Relaxed structures: Fe6CoPt

In Fe6CoPt, one Pt atom in 4 was replaced by Al, Cu or Ag. All runs used one cell of 32 atoms, in which the atoms and the lattice relaxed.

Al substituting for Pt in Fe6CoPt (I4/mmm), 1 in 4, spin-polarized, relaxed in PBEsol:
{"group": "I4/mmm", "cell": {"a": 8.098, "c": 11.435}, "sites": [["Al", "2a", 0, 0, 0], ["Co", "4c", 0, 0.5, 0], ["Co", "4e", 0, 0, 0.2488], ["Fe", "8f", 0.25, 0.25, 0.25], ["Fe", "8h", 0.2471, 0.2471, 0], ["Fe", "16n", 0, 0.2472, 0.1241], ["Fe", "16n", 0, 0.2501, 0.3752], ["Pt", "2b", 0, 0, 0.5], ["Pt", "4d", 0, 0.5, 0.25]]}

Cu substituting for Pt in Fe6CoPt (I4/mmm), 1 in 4, spin-polarized, relaxed in PBEsol:
{"group": "I4/mmm", "cell": {"a": 8.092, "c": 11.409}, "sites": [["Co", "4c", 0, 0.5, 0], ["Co", "4e", 0, 0, 0.2497], ["Cu", "2a", 0, 0, 0], ["Fe", "8f", 0.25, 0.25, 0.25], ["Fe", "8h", 0.2488, 0.2488, 0], ["Fe", "16n", 0, 0.2443, 0.1227], ["Fe", "16n", 0, 0.2508, 0.3749], ["Pt", "2b", 0, 0, 0.5], ["Pt", "4d", 0, 0.5, 0.25]]}

Ag substituting for Pt in Fe6CoPt (I4/mmm), 1 in 4, spin-polarized, relaxed in PBEsol:
{"group": "I4/mmm", "cell": {"a": 8.137, "c": 11.473}, "sites": [["Ag", "2a", 0, 0, 0], ["Co", "4c", 0, 0.5, 0], ["Co", "4e", 0, 0, 0.2505], ["Fe", "8f", 0.25, 0.25, 0.25], ["Fe", "8h", 0.2498, 0.2498, 0], ["Fe", "16n", 0, 0.25, 0.3752], ["Fe", "16n", 0, 0.2502, 0.1256], ["Pt", "2b", 0, 0, 0.5], ["Pt", "4d", 0, 0.5, 0.25]]}
